Relaxed structures: HfSn2GeO8

One point defect at a time was put into HfSn2GeO8: O vacancy (next to 1 Ge and 2 Sn); O vacancy (next to 1 Hf and 2 Sn); Sn vacancy. The perfect cell has 24 atoms. Its lattice was held, and the atoms relaxed.

A neutral O vacancy (next to 1 Ge and 2 Sn) in HfSn2GeO8 (Immm), 24-atom cell, relaxed in PBEsol (VASP):
23
Lattice="4.3262 0 -4.5461 0 -6.6342 0 -4.8407 0 -4.6066" pbc="T T T"
Sn -1.528 0 -7.899
O 0.685 -5.408 -5.659
Sn 0.777 -3.317 -5.736
O 0.685 -1.226 -5.659
Sn -3.638 0 -5.681
O -1.246 -3.317 -5.518
Ge -0.118 0 -4.444
O 0.663 -3.317 -3.7
O -1.292 -5.408 -3.582
O -1.292 -1.226 -3.582
O -3.827 0 -3.642
O 3.307 -4.546 -3.508
Sn -1.364 -3.317 -3.486
O 3.307 -2.089 -3.508
O -3.418 -3.317 -3.252
O 1.176 0 -3.212
Hf 2.126 -3.317 -2.308
Hf -2.353 0 -2.239
O -1.481 -3.317 -1.41
O 0.986 -4.546 -1.069
O 0.986 -2.089 -1.069
O -0.897 0 -0.854
Ge -0.015 -3.317 -0.014

A neutral O vacancy (next to 1 Hf and 2 Sn) in HfSn2GeO8 (Immm), 24-atom cell, relaxed in PBEsol (VASP):
23
Lattice="4.3262 0 -4.5461 0 -6.6342 0 -4.8407 0 -4.6066" pbc="T T T"
Sn -1.423 0 -7.982
O -1.654 0 -5.905
O 0.726 -5.398 -5.683
Sn 0.796 -3.317 -5.723
O 0.726 -1.236 -5.683
Sn -3.717 0 -5.572
O -1.232 -3.317 -5.504
Ge -0.204 0 -4.526
O 0.675 -3.317 -3.689
O -1.314 -5.398 -3.54
O 3.315 -4.543 -3.512
Sn -1.351 -3.317 -3.468
O 3.315 -2.091 -3.512
O -1.314 -1.236 -3.54
O -3.412 -3.317 -3.247
O 1.237 0 -3.155
Hf 2.142 -3.317 -2.293
Hf -2.38 0 -2.265
O -1.464 -3.317 -1.393
O 0.983 -4.543 -1.062
O 0.983 -2.091 -1.062
O -0.997 0 -0.949
Ge -0.023 -3.317 -0.021

A neutral Sn vacancy in HfSn2GeO8 (Immm), 24-atom cell, spin-polarized, relaxed in PBEsol (VASP):
23
Lattice="4.3262 0 -4.5462 0 -6.6342 0 -4.8406 0 -4.6067" pbc="T T T"
O -1.342 -2.085 -8.18
Hf 1.63 -0.08 -6.923
O -3.708 -4.383 -5.786
Sn 0.825 -3.44 -5.692
O -3.915 -1.927 -5.565
O 0.762 -1.368 -5.613
O -1.722 -0.376 -5.633
O 0.654 -5.507 -5.545
O -1.227 -3.373 -5.512
Ge -4.753 -3.303 -4.692
Ge -0.152 -0.173 -4.409
O -3.974 -6.397 -3.79
O 0.729 -3.341 -3.645
O 3.299 -4.26 -3.486
Sn -1.315 -3.433 -3.452
O -1.398 -1.356 -3.514
O -1.215 -5.508 -3.436
O -3.366 -3.445 -3.224
O 1.161 -0.4 -3.118
Hf 2.158 -2.798 -2.278
O -1.427 -3.343 -1.385
O -1.001 -6.246 -1.312
Sn 1.024 -6.448 -1.16
